Relaxed structures from a DFT study of S on N's site in BN (F-43m)

They can include metastable forms and reference structures, such as a clean host or a free molecule. Learned potentials proposed many of the starting structures, and made any amorphous part.

A periodic cell (B64N63S, charge +1), relaxed in DD-RSH-CAM:
128
Lattice="-7.2194 0 7.2194 0 7.2194 7.2194 -7.2194 7.2194 0" pbc="T T T"
B -3.614 1.806 1.808
B -5.411 3.602 1.808
B -1.826 3.631 1.812
B -3.585 5.391 1.811
B -0.131 1.934 1.933
B -5.283 7.088 1.933
N -2.712 2.709 2.71
N -4.508 4.508 2.709
N -6.308 6.284 2.736
N -8.151 8.128 2.737
B -5.411 1.806 3.605
B -1.825 1.809 3.632
B -3.609 3.609 3.61
B -0.003 3.628 3.63
B -5.41 5.392 3.633
B -1.805 5.412 3.611
B -7.221 7.215 3.63
B -3.588 7.215 3.632
B -5.411 9.025 3.631
N -4.506 2.709 4.506
N -6.319 4.511 4.511
N -2.708 4.51 4.51
N -8.124 6.314 4.514
N -4.507 6.312 4.515
N -9.924 8.119 4.511
N -6.316 8.12 4.512
N -8.124 9.93 4.516
B -3.586 1.807 5.394
B -5.408 3.631 5.391
B -1.806 3.609 5.414
B -7.218 5.417 5.419
B -3.608 5.412 5.415
B -0.004 5.392 5.394
B -9.021 7.219 5.42
B -5.412 7.216 5.418
B -1.827 7.212 5.393
B -7.22 9.025 5.418
B -3.611 9.021 5.419
B -5.415 10.825 5.418
N -6.309 2.739 6.284
N -8.121 4.511 6.314
N -4.508 4.515 6.313
N -9.925 6.314 6.315
N -6.314 6.317 6.316
N -2.712 6.312 6.313
N -11.7 8.127 6.284
N -8.119 8.122 6.316
N -4.513 8.119 6.316
N -9.921 9.93 6.312
N -6.318 9.925 6.316
N -8.124 11.723 6.312
B -5.287 1.931 7.09
B -0.127 7.091 7.091
B -7.219 3.629 7.22
B -3.587 3.629 7.217
B -9.02 5.416 7.22
B -5.411 5.418 7.218
B -1.824 5.391 7.215
B -10.808 7.217 7.219
B -7.218 7.218 7.22
B -3.614 7.216 7.218
B -9.02 9.024 7.217
B -5.415 9.022 7.22
B -1.824 9.022 7.219
B -7.22 10.824 7.22
B -3.611 10.824 7.22
B -5.413 12.613 7.218
N -8.154 2.739 8.126
N -9.925 4.51 8.117
N -6.314 4.515 8.121
N -11.699 6.283 8.127
N -8.12 6.316 8.121
N -4.512 6.316 8.12
S -13.534 8.12 8.123
N -9.922 8.12 8.122
N -6.317 8.121 8.118
N -2.711 8.12 8.122
N -8.121 9.923 8.118
N -4.512 9.924 8.12
N -11.702 9.955 8.112
N -9.924 11.73 8.12
N -6.314 11.727 8.122
N -8.152 13.504 8.112
B -5.412 3.628 9.027
B -7.22 5.417 9.027
B -3.611 5.415 9.023
B -9.018 7.215 9.027
B -5.415 7.22 9.022
B -1.823 7.217 9.026
B -10.809 9.025 9.025
B -7.218 9.022 9.023
B -9.02 10.825 9.023
B -7.22 12.613 9.026
N -8.124 4.516 9.93
N -9.921 6.313 9.93
N -6.316 6.316 9.923
N -8.12 8.119 9.924
N -4.512 8.12 9.924
N -9.922 9.925 9.926
N -6.316 9.923 9.924
N -11.731 11.735 9.926
N -8.121 11.727 9.926
N -9.929 13.535 9.925
N -11.701 8.113 9.955
N -13.543 9.953 9.954
B -5.416 5.415 10.829
B -7.22 7.215 10.824
B -3.611 7.22 10.827
B -9.02 9.021 10.827
B -10.828 10.828 10.828
B -7.218 10.824 10.827
B -9.025 12.632 10.829
N -8.124 6.312 11.725
N -9.925 8.121 11.73
N -6.316 8.12 11.725
N -11.728 9.927 11.733
N -8.121 9.925 11.73
N -13.536 11.729 11.731
N -9.926 11.73 11.728
N -11.73 13.535 11.727
B -5.413 7.217 12.614
B -7.218 9.023 12.615
B -9.025 10.829 12.633
B -10.828 12.631 12.632
N -8.152 8.113 13.502
N -9.926 9.925 13.535
N -11.73 11.728 13.534
N -13.543 13.505 13.504

A periodic cell (B64N63S, charge -1), relaxed in DD-RSH-CAM:
128
Lattice="-7.2194 0 7.2194 0 7.2194 7.2194 -7.2194 7.2194 0" pbc="T T T"
B -1.826 3.622 1.817
B -3.595 5.392 1.817
B -0.14 1.932 1.946
B -5.279 7.084 1.947
N -2.718 2.705 2.706
N -4.513 4.501 2.705
N -6.314 6.283 2.734
N -8.157 8.121 2.735
B -1.823 1.807 3.62
B -3.616 3.604 3.6
B -0.01 3.622 3.621
B -5.41 5.393 3.62
B -7.227 7.21 3.618
B -3.594 7.207 3.621
B -5.412 9.024 3.617
N -4.511 2.706 4.499
N -6.319 4.507 4.507
N -2.71 4.507 4.507
N -8.125 6.311 4.512
N -4.512 6.308 4.514
N -9.928 8.12 4.507
N -6.319 8.117 4.513
N -8.128 9.925 4.515
B -3.596 1.808 5.399
B -5.406 3.622 5.399
B -7.222 5.412 5.42
B -3.615 5.413 5.42
B -0.014 5.392 5.398
B -9.023 7.215 5.42
B -5.412 7.21 5.423
B -1.826 7.205 5.397
B -7.226 9.023 5.422
B -3.616 9.019 5.422
B -9.021 10.824 5.42
B -5.415 10.821 5.42
N -6.314 2.733 6.276
N -8.123 4.509 6.311
N -4.509 4.513 6.308
N -9.924 6.313 6.312
N -6.319 6.311 6.314
N -2.717 6.309 6.311
N -11.701 8.122 6.277
N -8.124 8.118 6.313
N -4.517 8.118 6.314
N -9.922 9.927 6.307
N -6.319 9.922 6.313
N -8.126 11.72 6.311
B -5.274 1.938 7.069
B -0.145 7.077 7.068
B -7.227 3.614 7.207
B -3.598 3.62 7.205
B -9.022 5.411 7.211
B -5.41 5.412 7.209
B -1.822 5.394 7.206
B -10.82 7.211 7.207
B -7.224 7.213 7.211
B -3.621 7.209 7.209
B -9.021 9.026 7.207
B -5.416 9.022 7.214
B -1.818 9.023 7.208
B -7.226 10.819 7.21
B -3.615 10.823 7.211
N -8.157 2.733 8.124
N -9.929 4.508 8.119
N -6.32 4.508 8.117
N -11.702 6.283 8.124
N -8.124 6.312 8.116
N -4.516 6.311 8.118
S -13.537 8.119 8.118
N -9.924 8.117 8.117
N -6.32 8.116 8.117
N -2.713 8.116 8.116
N -8.125 9.922 8.118
N -4.514 9.923 8.117
N -11.702 9.951 8.112
N -9.928 11.726 8.116
N -6.319 11.728 8.116
N -8.156 13.502 8.111
B -7.227 5.413 9.029
B -3.616 5.412 9.028
B -9.02 7.211 9.03
B -5.414 7.214 9.026
B -10.818 9.023 9.032
B -7.222 9.023 9.026
B -3.618 9.022 9.028
B -12.63 10.837 9.032
B -9.022 10.822 9.029
B -5.414 10.821 9.028
B -7.228 12.618 9.032
B -9.04 14.43 9.032
N -8.128 4.512 9.925
N -9.921 6.308 9.925
N -6.318 6.312 9.917
N -8.122 8.118 9.918
N -4.514 8.118 9.92
N -9.926 9.922 9.923
N -6.318 9.922 9.921
N -11.733 11.73 9.923
N -8.125 11.726 9.923
N -9.933 13.532 9.923
N -11.7 8.114 9.957
N -13.545 9.953 9.953
B -9.022 5.412 10.821
B -5.414 5.414 10.818
B -7.226 7.21 10.813
B -3.617 7.213 10.82
B -9.019 9.022 10.818
B -5.411 9.022 10.816
B -10.834 10.823 10.82
B -7.225 10.82 10.818
B -9.024 12.632 10.82
N -8.126 6.311 11.718
N -9.929 8.118 11.726
N -6.321 8.116 11.721
N -11.731 9.921 11.731
N -8.125 9.923 11.725
N -13.539 11.726 11.727
N -9.929 11.728 11.727
N -11.732 13.53 11.724
B -5.41 7.211 12.622
B -7.228 9.023 12.623
B -9.026 10.824 12.637
B -10.832 12.631 12.638
N -8.159 8.112 13.494
N -9.932 9.922 13.531
N -11.734 11.724 13.53
N -13.544 13.502 13.494
B -12.63 12.621 14.426

A periodic cell (B64N63S, net moment 1 μB), relaxed in DD-RSH-CAM:
128
Lattice="-7.2194 0 7.2194 0 7.2194 7.2194 -7.2194 7.2194 0" pbc="T T T"
B -1.823 3.624 1.812
B -3.59 5.391 1.812
B -0.131 1.929 1.937
B -5.284 7.087 1.937
N -2.713 2.706 2.706
N -4.509 4.502 2.705
N -6.313 6.283 2.735
N -8.154 8.122 2.735
B -1.824 1.807 3.625
B -3.611 3.605 3.605
B -0.007 3.624 3.624
B -5.407 5.391 3.624
B -7.222 7.213 3.622
B -3.591 7.209 3.624
B -5.411 9.023 3.622
N -4.509 2.706 4.502
N -6.317 4.508 4.507
N -2.707 4.508 4.508
N -8.122 6.312 4.511
N -4.509 6.31 4.514
N -9.926 8.118 4.508
N -6.317 8.118 4.512
N -8.125 9.926 4.515
B -3.591 1.807 5.396
B -5.408 3.624 5.395
B -7.22 5.412 5.417
B -3.611 5.41 5.416
B -0.007 5.392 5.395
B -9.021 7.215 5.417
B -5.412 7.212 5.42
B -1.823 7.21 5.395
B -7.222 9.023 5.42
B -3.612 9.02 5.417
B -9.023 10.825 5.416
B -5.414 10.823 5.417
N -6.314 2.732 6.28
N -8.123 4.51 6.312
N -4.509 4.512 6.31
N -9.924 6.312 6.311
N -6.317 6.313 6.313
N -2.713 6.31 6.309
N -11.701 8.121 6.281
N -8.121 8.117 6.313
N -4.513 8.118 6.313
N -9.92 9.925 6.31
N -6.316 9.923 6.314
N -8.124 11.722 6.31
B -5.283 1.93 7.082
B -0.132 7.086 7.082
B -7.222 3.62 7.211
B -3.591 3.624 7.209
B -9.021 5.413 7.214
B -5.412 5.414 7.212
B -1.823 5.392 7.209
B -10.813 7.213 7.212
B -7.219 7.215 7.215
B -3.615 7.212 7.212
B -9.018 9.023 7.213
B -5.414 9.02 7.215
B -1.821 9.022 7.211
B -7.222 10.821 7.212
B -3.613 10.823 7.214
B -5.411 12.616 7.212
N -8.152 2.732 8.121
N -9.926 4.508 8.117
N -6.317 4.509 8.117
N -11.7 6.284 8.123
N -8.121 6.313 8.117
N -4.513 6.313 8.117
S -13.536 8.117 8.119
N -9.923 8.118 8.117
N -6.317 8.117 8.118
N -2.71 8.118 8.117
N -8.121 9.923 8.118
N -4.512 9.922 8.117
N -11.7 9.952 8.113
N -9.927 11.727 8.118
N -6.316 11.726 8.117
N -8.152 13.503 8.113
B -5.411 3.62 9.027
B -7.222 5.414 9.026
B -3.613 5.412 9.024
B -9.018 7.213 9.026
B -5.414 7.215 9.023
B -1.82 7.213 9.027
B -10.813 9.022 9.028
B -7.219 9.02 9.023
B -3.615 9.022 9.026
B -9.021 10.823 9.024
B -5.412 10.821 9.026
B -7.222 12.615 9.027
N -8.125 4.513 9.925
N -9.92 6.31 9.925
N -6.317 6.313 9.921
N -8.121 8.118 9.921
N -4.512 8.117 9.921
N -9.923 9.924 9.923
N -6.317 9.922 9.921
N -11.73 11.729 9.923
N -8.122 11.726 9.923
N -9.929 13.532 9.923
N -11.7 8.114 9.954
N -13.541 9.952 9.954
B -9.023 5.411 10.824
B -5.413 5.413 10.822
B -7.222 7.212 10.819
B -3.612 7.215 10.821
B -9.021 9.021 10.822
B -5.411 9.022 10.818
B -10.83 10.825 10.824
B -7.22 10.823 10.821
B -9.023 12.63 10.824
N -8.125 6.31 11.721
N -9.927 8.117 11.727
N -6.317 8.118 11.723
N -11.73 9.923 11.731
N -8.122 9.924 11.724
N -13.536 11.727 11.727
N -9.926 11.728 11.727
N -11.73 13.532 11.724
B -5.411 7.213 12.617
B -7.223 9.022 12.616
B -9.024 10.825 12.633
B -10.829 12.63 12.633
N -8.152 8.114 13.5
N -9.93 9.924 13.531
N -11.73 11.726 13.531
N -13.539 13.504 13.5
